Relaxed structures: Ti2NP

In Ti2NP, every P atom was replaced by As or Sb. Each began in the structure of Ti2NP, and the atoms and the lattice relaxed within its symmetry.

Ti2NP (P63/mmc), relaxed in PBEsol (our DFT code):
{"group": "P6_3/mmc", "cell": {"a": 3.115, "c": 11.255}, "sites": [["N", "2a", 0, 0, 0], ["P", "2c", "1/3", "2/3", 0.25], ["Ti", "4f", "1/3", "2/3", 0.5985]]}

Ti2NP (P63/mmc), relaxed in LDA (Quantum ESPRESSO):
{"group": "P6_3/mmc", "cell": {"a": 3.093, "c": 11.176}, "sites": [["N", "2a", 0, 0, 0], ["P", "2c", "1/3", "2/3", 0.25], ["Ti", "4f", "1/3", "2/3", 0.5983]]}

Ti2NP (P63/mmc), relaxed in MS2 (VASP):
{"group": "P6_3/mmc", "cell": {"a": 3.155, "c": 11.263}, "sites": [["N", "2a", 0, 0, 0], ["P", "2c", "1/3", "2/3", 0.25], ["Ti", "4f", "1/3", "2/3", 0.599]]}

Ti2NP (P63/mmc), relaxed in OFR2 (VASP):
{"group": "P6_3/mmc", "cell": {"a": 3.145, "c": 11.24}, "sites": [["N", "2a", 0, 0, 0], ["P", "2c", "1/3", "2/3", 0.25], ["Ti", "4f", "1/3", "2/3", 0.5989]]}

Ti2NP (P63/mmc), relaxed in HSE06 (our DFT code):
{"group": "P6_3/mmc", "cell": {"a": 3.131, "c": 11.21}, "sites": [["N", "2a", 0, 0, 0], ["P", "2c", "1/3", "2/3", 0.25], ["Ti", "4f", "1/3", "2/3", 0.5989]]}

Ti2NAs (P63/mmc), relaxed in LDA (Quantum ESPRESSO):
{"group": "P6_3/mmc", "cell": {"a": 3.129, "c": 11.559}, "sites": [["As", "2c", "1/3", "2/3", 0.25], ["N", "2a", 0, 0, 0], ["Ti", "4f", "1/3", "2/3", 0.592]]}

Ti2NAs (P63/mmc), relaxed in MS2 (VASP):
{"group": "P6_3/mmc", "cell": {"a": 3.177, "c": 11.657}, "sites": [["As", "2c", "1/3", "2/3", 0.25], ["N", "2a", 0, 0, 0], ["Ti", "4f", "1/3", "2/3", 0.5935]]}

Ti2NAs (P63/mmc), relaxed in OFR2 (VASP):
{"group": "P6_3/mmc", "cell": {"a": 3.183, "c": 11.584}, "sites": [["As", "2c", "1/3", "2/3", 0.25], ["N", "2a", 0, 0, 0], ["Ti", "4f", "1/3", "2/3", 0.5932]]}

Ti2NSb (P63/mmc), relaxed in LDA (Quantum ESPRESSO):
{"group": "P6_3/mmc", "cell": {"a": 3.195, "c": 12.516}, "sites": [["N", "2a", 0, 0, 0], ["Sb", "2c", "1/3", "2/3", 0.25], ["Ti", "4f", "1/3", "2/3", 0.579]]}

Ti2NSb (P63/mmc), relaxed in MS2 (VASP):
{"group": "P6_3/mmc", "cell": {"a": 3.241, "c": 12.598}, "sites": [["N", "2a", 0, 0, 0], ["Sb", "2c", "1/3", "2/3", 0.25], ["Ti", "4f", "1/3", "2/3", 0.5805]]}

Ti2NSb (P63/mmc), relaxed in OFR2 (VASP):
{"group": "P6_3/mmc", "cell": {"a": 3.243, "c": 12.593}, "sites": [["N", "2a", 0, 0, 0], ["Sb", "2c", "1/3", "2/3", 0.25], ["Ti", "4f", "1/3", "2/3", 0.5795]]}

Ti2NSb (P63/mmc), relaxed in HSE06 (our DFT code):
{"group": "P6_3/mmc", "cell": {"a": 3.235, "c": 12.578}, "sites": [["N", "2a", 0, 0, 0], ["Sb", "2c", "1/3", "2/3", 0.25], ["Ti", "4f", "1/3", "2/3", 0.5787]]}

Ti2NAs (P63/mmc), held on the lattice of Ti2NP, relaxed in r2SCAN (our DFT code):
{"group": "P6_3/mmc", "cell": {"a": 3.156, "c": 11.257}, "sites": [["As", "2c", "1/3", "2/3", 0.25], ["N", "2a", 0, 0, 0], ["Ti", "4f", "1/3", "2/3", 0.594]]}

Ti2NAs (P63/mmc), held on the lattice of Ti2NP, relaxed in PBEsol (our DFT code):
{"group": "P6_3/mmc", "cell": {"a": 3.115, "c": 11.254}, "sites": [["As", "2c", "1/3", "2/3", 0.25], ["N", "2a", 0, 0, 0], ["Ti", "4f", "1/3", "2/3", 0.5935]]}

Ti2NAs (P63/mmc), held on the lattice of Ti2NP, relaxed in LDA (Quantum ESPRESSO):
{"group": "P6_3/mmc", "cell": {"a": 3.092, "c": 11.18}, "sites": [["As", "2c", "1/3", "2/3", 0.25], ["N", "2a", 0, 0, 0], ["Ti", "4f", "1/3", "2/3", 0.5931]]}

Ti2NAs (P63/mmc), held on the lattice of Ti2NP, relaxed in MS2 (VASP):
{"group": "P6_3/mmc", "cell": {"a": 3.155, "c": 11.264}, "sites": [["As", "2c", "1/3", "2/3", 0.25], ["N", "2a", 0, 0, 0], ["Ti", "4f", "1/3", "2/3", 0.5944]]}

Ti2NAs (P63/mmc), held on the lattice of Ti2NP, relaxed in OFR2 (VASP):
{"group": "P6_3/mmc", "cell": {"a": 3.145, "c": 11.242}, "sites": [["As", "2c", "1/3", "2/3", 0.25], ["N", "2a", 0, 0, 0], ["Ti", "4f", "1/3", "2/3", 0.5939]]}

Ti2NAs (P63/mmc), held on the lattice of Ti2NP, relaxed in HSE06 (our DFT code):
{"group": "P6_3/mmc", "cell": {"a": 3.131, "c": 11.214}, "sites": [["As", "2c", "1/3", "2/3", 0.25], ["N", "2a", 0, 0, 0], ["Ti", "4f", "1/3", "2/3", 0.5933]]}
